Relaxed structures: Zn2SnSe4

In Zn2SnSe4, one Sn atom in 5 was replaced by V, In or Pb. All runs used one cell of 35 atoms, in which the atoms and the lattice relaxed.

Zn2SnSe4 (I-4), relaxed in r2SCAN+rVV10:
{"group": "I-4", "cell": {"a": 5.585, "c": 11.245}, "sites": [["Se", "8g", 0.2276, 0.7414, 0.1366], ["Sn", "2b", 0, 0, 0.5], ["Zn", "2a", 0, 0, 0], ["Zn", "2d", 0, 0.5, 0.75]]}

V substituting for Sn in Zn2SnSe4 (I-4), 1 in 5, spin-polarized, relaxed in r2SCAN:
{"group": "I-4", "cell": {"a": 12.54, "c": 11.295}, "sites": [["Se", "8g", 0.0443, 0.6426, 0.6363], ["Se", "8g", 0.0466, 0.1462, 0.3798], ["Se", "8g", 0.0579, 0.1426, 0.864], ["Se", "8g", 0.0587, 0.6566, 0.1354], ["Se", "8g", 0.2434, 0.7544, 0.3619], ["Sn", "8g", 0.0987, 0.2996, 0.0007], ["V", "2b", 0, 0, 0.5], ["Zn", "2a", 0, 0, 0], ["Zn", "2c", 0, 0.5, 0.25], ["Zn", "8g", 0.0985, 0.8013, 0.7497], ["Zn", "8g", 0.1, 0.2994, 0.5028]]}

V substituting for Sn in Zn2SnSe4 (I-4), 1 in 5, spin-polarized, relaxed in PBEsol:
{"group": "I-4", "cell": {"a": 12.407, "c": 11.125}, "sites": [["Se", "8g", 0.0423, 0.6393, 0.6398], ["Se", "8g", 0.0438, 0.1467, 0.3781], ["Se", "8g", 0.0612, 0.6597, 0.1388], ["Se", "8g", 0.0612, 0.1406, 0.8606], ["Se", "8g", 0.2402, 0.7561, 0.358], ["Sn", "8g", 0.0985, 0.2996, 0.0009], ["V", "2b", 0, 0, 0.5], ["Zn", "2a", 0, 0, 0], ["Zn", "2c", 0, 0.5, 0.25], ["Zn", "8g", 0.0983, 0.8011, 0.7499], ["Zn", "8g", 0.1002, 0.2997, 0.5034]]}

V substituting for Sn in Zn2SnSe4 (I-4), 1 in 5, spin-polarized, relaxed in r2SCAN+rVV10:
{"group": "I-4", "cell": {"a": 12.452, "c": 11.194}, "sites": [["Se", "8g", 0.0435, 0.6411, 0.6377], ["Se", "8g", 0.0444, 0.1472, 0.3783], ["Se", "8g", 0.0594, 0.6583, 0.137], ["Se", "8g", 0.0595, 0.1417, 0.8624], ["Se", "8g", 0.242, 0.7551, 0.3605], ["Sn", "8g", 0.0987, 0.2995, 0.0006], ["V", "2b", 0, 0, 0.5], ["Zn", "2a", 0, 0, 0], ["Zn", "2c", 0, 0.5, 0.25], ["Zn", "8g", 0.0985, 0.8016, 0.7495], ["Zn", "8g", 0.1, 0.2996, 0.5028]]}

In substituting for Sn in Zn2SnSe4 (I-4), 1 in 5, relaxed in r2SCAN:
{"group": "I-4", "cell": {"a": 12.568, "c": 11.333}, "sites": [["In", "2b", 0, 0, 0.5], ["Se", "8g", 0.0435, 0.159, 0.3623], ["Se", "8g", 0.0436, 0.644, 0.6354], ["Se", "8g", 0.0555, 0.1435, 0.8643], ["Se", "8g", 0.0556, 0.6565, 0.1349], ["Se", "8g", 0.2415, 0.2432, 0.6337], ["Sn", "8g", 0.1009, 0.2997, 0.9998], ["Zn", "2a", 0, 0, 0], ["Zn", "2c", 0, 0.5, 0.25], ["Zn", "8g", 0.0984, 0.2987, 0.4972], ["Zn", "8g", 0.1024, 0.8016, 0.7488]]}

In substituting for Sn in Zn2SnSe4 (I-4), 1 in 5, relaxed in PBEsol:
{"group": "I-4", "cell": {"a": 12.43, "c": 11.168}, "sites": [["In", "2b", 0, 0, 0.5], ["Se", "8g", 0.04, 0.1605, 0.3592], ["Se", "8g", 0.0418, 0.6409, 0.6391], ["Se", "8g", 0.0581, 0.6594, 0.1379], ["Se", "8g", 0.0588, 0.1414, 0.8608], ["Se", "8g", 0.2396, 0.2399, 0.6373], ["Sn", "8g", 0.1008, 0.2997, 0.9999], ["Zn", "2a", 0, 0, 0], ["Zn", "2c", 0, 0.5, 0.25], ["Zn", "8g", 0.0981, 0.2986, 0.4978], ["Zn", "8g", 0.1024, 0.8016, 0.7489]]}

In substituting for Sn in Zn2SnSe4 (I-4), 1 in 5, relaxed in r2SCAN+rVV10:
{"group": "I-4", "cell": {"a": 12.477, "c": 11.237}, "sites": [["In", "2b", 0, 0, 0.5], ["Se", "8g", 0.0418, 0.1596, 0.3609], ["Se", "8g", 0.0429, 0.6424, 0.637], ["Se", "8g", 0.0567, 0.6579, 0.1361], ["Se", "8g", 0.0572, 0.1427, 0.8628], ["Se", "8g", 0.2407, 0.2415, 0.6353], ["Sn", "8g", 0.1008, 0.2997, 0.9998], ["Zn", "2a", 0, 0, 0], ["Zn", "2c", 0, 0.5, 0.25], ["Zn", "8g", 0.0982, 0.2986, 0.4976], ["Zn", "8g", 0.1024, 0.8016, 0.7488]]}

Pb substituting for Sn in Zn2SnSe4 (I-4), 1 in 5, relaxed in r2SCAN:
{"group": "I-4", "cell": {"a": 12.611, "c": 11.351}, "sites": [["Pb", "2b", 0, 0, 0.5], ["Se", "8g", 0.0435, 0.6444, 0.6346], ["Se", "8g", 0.0444, 0.1619, 0.3587], ["Se", "8g", 0.054, 0.6567, 0.1354], ["Se", "8g", 0.0553, 0.1439, 0.8648], ["Se", "8g", 0.2416, 0.2436, 0.6331], ["Sn", "8g", 0.1013, 0.2997, 0.9993], ["Zn", "2a", 0, 0, 0], ["Zn", "2c", 0, 0.5, 0.25], ["Zn", "8g", 0.0998, 0.3013, 0.4975], ["Zn", "8g", 0.1015, 0.7991, 0.7509]]}

Pb substituting for Sn in Zn2SnSe4 (I-4), 1 in 5, relaxed in PBEsol:
{"group": "I-4", "cell": {"a": 12.485, "c": 11.175}, "sites": [["Pb", "2b", 0, 0, 0.5], ["Se", "8g", 0.0411, 0.1637, 0.3551], ["Se", "8g", 0.0417, 0.6414, 0.6379], ["Se", "8g", 0.0558, 0.6598, 0.1389], ["Se", "8g", 0.0582, 0.1419, 0.8614], ["Se", "8g", 0.2394, 0.2407, 0.6363], ["Sn", "8g", 0.1014, 0.2996, 0.9994], ["Zn", "2a", 0, 0, 0], ["Zn", "2c", 0, 0.5, 0.25], ["Zn", "8g", 0.0995, 0.3012, 0.4972], ["Zn", "8g", 0.1016, 0.7992, 0.7509]]}

Pb substituting for Sn in Zn2SnSe4 (I-4), 1 in 5, relaxed in r2SCAN+rVV10:
{"group": "I-4", "cell": {"a": 12.522, "c": 11.251}, "sites": [["Pb", "2b", 0, 0, 0.5], ["Se", "8g", 0.0427, 0.6428, 0.6361], ["Se", "8g", 0.0428, 0.1626, 0.3573], ["Se", "8g", 0.0549, 0.6582, 0.1368], ["Se", "8g", 0.0568, 0.1431, 0.8634], ["Se", "8g", 0.2408, 0.242, 0.6346], ["Sn", "8g", 0.1013, 0.2997, 0.9994], ["Zn", "2a", 0, 0, 0], ["Zn", "2c", 0, 0.5, 0.25], ["Zn", "8g", 0.0997, 0.3012, 0.4976], ["Zn", "8g", 0.1015, 0.7991, 0.7509]]}
